Relaxed structures: Si2CN4

The amount of Pt in Si2CN4 was varied, by putting it in place of one Si atom in cells of 28 and 14 atoms. In each cell the atoms and the lattice relaxed.

Pt substituting for Si in Si2CN4 (Aea2), 12.5% Pt, relaxed in HSE06 (VASP) (doubtful: two programs disagree under PBEsol):
28
Lattice="-5.5019 -0.1394 -4.8931 5.479 0.4639 -4.8662 -0.3856 -6.7276 -2.2065" pbc="T T T"
Si -0.821 -2.222 -9.721
N -2.796 -5.515 -9.343
C 1.99 -6.286 -9.159
N 1.769 -5.078 -8.966
N -2.211 -2.91 -8.953
N 0.582 -2.831 -9.007
Pt 0.474 -4.168 -7.502
Si 3.101 -2.352 -7.294
Si -2.338 -2.721 -7.243
N 2.536 -0.717 -7.123
N -5.464 -5.689 -6.975
C -2.634 0.033 -7.028
C 4.879 -6.104 -6.933
N -2.833 -1.142 -6.853
N -3.542 -3.773 -6.539
N 2.014 -3.416 -6.479
N -0.842 -3.066 -6.487
N 0.261 -5.728 -6.249
Si -3.499 -3.926 -4.841
Si 2.123 -3.822 -4.798
Si -0.668 -2.715 -4.829
N 4.608 -0.388 -4.672
N -0.53 -1.067 -4.505
C 0.088 -0.036 -4.315
N -2.154 -3.211 -4.073
N 0.603 -3.563 -4.037
Si 0.413 -3.924 -2.373
N -0.852 -2.96 -1.649

Pt substituting for Si in Si2CN4 (Aea2), 12.5% Pt, relaxed in PBEsol (VASP) (doubtful: two programs disagree under PBEsol):
28
Lattice="-5.525 -0.1263 -4.9124 5.4906 0.4716 -4.8743 -0.3843 -6.755 -2.1997" pbc="T T T"
Si -0.839 -2.207 -9.742
N -2.815 -5.53 -9.363
C 1.982 -6.296 -9.167
N 1.753 -5.082 -8.983
N -2.229 -2.91 -8.977
N 0.574 -2.816 -9.028
Pt 0.472 -4.164 -7.526
Si -2.349 -2.723 -7.26
Si 3.104 -2.346 -7.305
N 2.533 -0.711 -7.133
N -5.499 -5.693 -6.972
C -2.653 0.039 -7.045
C 4.871 -6.119 -6.916
N -2.853 -1.144 -6.854
N -3.552 -3.79 -6.561
N 2.034 -3.432 -6.491
N -0.842 -3.063 -6.506
N 0.267 -5.719 -6.274
Si -3.514 -3.933 -4.854
Si 2.13 -3.844 -4.809
Si -0.665 -2.72 -4.839
N 4.592 -0.383 -4.658
N -0.512 -1.066 -4.505
C 0.104 -0.019 -4.343
N -2.161 -3.213 -4.086
N 0.602 -3.587 -4.044
Si 0.414 -3.943 -2.371
N -0.848 -2.954 -1.654

Pt substituting for Si in Si2CN4 (Aea2), 12.5% Pt, relaxed in r2SCAN (VASP) (doubtful: two programs disagree under PBEsol):
28
Lattice="-5.493 -0.1904 -4.8997 5.4684 0.4637 -4.866 -0.417 -6.7341 -2.2435" pbc="T T T"
Si -0.838 -2.259 -9.755
N -2.779 -5.576 -9.331
C 1.946 -6.331 -9.214
N 1.764 -5.121 -9.003
N -2.224 -2.952 -8.981
N 0.568 -2.863 -9.045
Pt 0.45 -4.204 -7.521
Si -2.357 -2.758 -7.272
Si 3.078 -2.38 -7.32
N 2.474 -0.766 -7.157
C 4.826 -6.105 -6.973
N -5.47 -5.752 -6.988
C -2.636 -0.018 -7.013
N -2.888 -1.191 -6.864
N -3.54 -3.834 -6.57
N 2.026 -3.47 -6.5
N -0.853 -3.063 -6.514
N 0.23 -5.76 -6.234
Si -3.501 -3.968 -4.869
Si -0.678 -2.732 -4.852
Si 2.119 -3.838 -4.813
N 4.559 -0.371 -4.703
N -0.55 -1.075 -4.53
C 0.084 -0.056 -4.31
N 0.594 -3.579 -4.06
N -2.161 -3.242 -4.101
Si 0.404 -3.937 -2.393
N -0.859 -2.959 -1.676
